Pb5Si2C (Cmm2)

Pb5Si2C was derived from Ge5Si2C (Cmm2; itself made from Ge by substitution) by replacing Ge by Pb.

We optimised the atoms and lattice with plane-wave r2SCAN in our DFT code, keeping the symmetry. For comparison we relaxed it with the hybrid HSE06 (our DFT code) and PBEsol (our DFT code).

Computing times, on virtual CPUs of a shared AMD EPYC server
Method | k-points | One run
r2SCAN (our DFT code) | 8×8×8 | 3.2 min on 1 CPU
PBEsol (our DFT code) | 8×8×8 | 1.8 min on 1 CPU
MS-B86bl (VASP) | 8×8×8 | not given
rSCAN (VASP) | 8×8×8 | not given
HSEsol (our DFT code) | 7×7×7 | 1.7 min on 8 CPUs
HSE06 (our DFT code) | 7×7×7 | 78 s on 8 CPUs
One run is the wall time to compute the 8-atom cell from scratch, at fixed geometry with those k-points, plus any analysis of its bands, orbitals and charges, which differs between methods.

An atom moved by 1.4 Å as the cell relaxed, so its bonds may not be those that it was built with. The cell's proportions changed by 57% as it relaxed. A machine-learned potential finds that this structure, once disturbed, distorts and gains at least 44 meV per atom. The formation energy's elemental references include diamond-cubic C. HSE06 tends to make a metal's bands too wide and its moments too large, so a GGA is often nearer to measurement. The density of states is a broadened average over interpolated bands, and can be 20% or more from the value at the Fermi level itself.

The crystal is orthorhombic, Cmm2 (No. 35), with a = 7.091 Å, b = 10.989 Å, c = 5.614 Å. Its sites are C 2a (0, 0, 0.610); Si 4d (0.243, 0, 0.706); Pb 4c (1/4, 1/4, 0.918), 4e (0, 0.2002, 0.411), 2b (0, 1/2, 0.320).

Property | Method and value
Formation energy (eV/atom) | r2SCAN gives 0.483, HSE06 gives 0.546, PBEsol gives 0.487
Volume per atom (Å³) | r2SCAN gives 27.34, HSE06 gives 26.97, PBEsol gives 25.93
Density of states at E_F (states/eV per atom) | r2SCAN gives 0.45, HSE06 gives 0.38, PBEsol gives 0.47
Highest phonon at Γ (cm⁻¹) | r2SCAN gives 927, HSE06 gives 951, PBEsol gives 910

It has no band gap in r2SCAN. It has none in HSEsol or HSE06 either. Local-orbital optB88-vdW in the program CP2K disagrees on the volume per atom, giving 29.63 Å³. The machine-learned potential MACE-MPA-0 has no result, as it relaxes the crystal to another structure.

At 0 K, r2SCAN finds no imaginary vibration at the zone centre, though PBEsol finds a vibration that is very soft or unstable. In r2SCAN it is unstable against its elements.